Computed properties of In10N2AsP3Sb4 (Pm)

This crystal was derived from In5NP2Sb2 (R3m; itself made from InP by substitution) by replacing 25% of the P by As in an ordered pattern.

The geometry is from PBEsol (VASP, 520 eV cutoff) under symmetry constraints.

Computing times, on virtual CPUs of a shared Intel Xeon server
Method | k-points | One run
PBEsol (VASP) | 8×5×2 | 4 min on 16 CPUs
r2SCAN (VASP) | 8×5×2 | 7.4 min on 16 CPUs
One run is the wall time to compute the 20-atom cell from scratch, at fixed geometry with those k-points, plus any analysis of its bands, orbitals and charges, which differs between methods.

A machine-learned potential finds that this structure, once disturbed, distorts and gains at least 29 meV per atom. The formation energy's elemental references include orthorhombic P. The density of states is a broadened average over interpolated bands, and can be 20% or more from the value at the Fermi level itself. The k-mesh alone can make changes of about 3% in the density of states, so its trend here is hardly resolved.

Formation energy (eV/atom): PBEsol gives 0.076
Volume per atom (Å³): PBEsol gives 26.96
Density of states within 0.4 eV of E_F (states/eV per atom): PBEsol gives 0.13

It has no band gap in PBEsol. The machine-learned potential MACE-MPA-0 has no result, as it relaxes the crystal to another structure.

In PBEsol it is unstable against its elements.

The crystal is monoclinic (Pm). Its primitive cell in POSCAR format:
In10N2AsP3Sb4
1.0
-2.1067 -3.6489 0
-6.3097 3.6429 -0.0028
2.0973 -1.2109 -17.5629
N As P In Sb
2 1 3 10 4
Direct
0.5 0.849 0.0527
0 0.3518 0.0515
0 0.9584 0.8764
0.5 0.4599 0.8772
0 0.7409 0.2247
0.5 0.2414 0.2231
0 0.0089 0.0274
0.5 0.5091 0.025
0.5 0.1168 0.8277
0 0.6025 0.8292
0 0.1986 0.5943
0.5 0.6996 0.5982
0 0.7866 0.3672
0.5 0.29 0.3656
0.5 0.8904 0.1751
0 0.3922 0.1739
0.5 0.0589 0.6663
0 0.5534 0.6678
0 0.1458 0.4368
0.5 0.6458 0.4399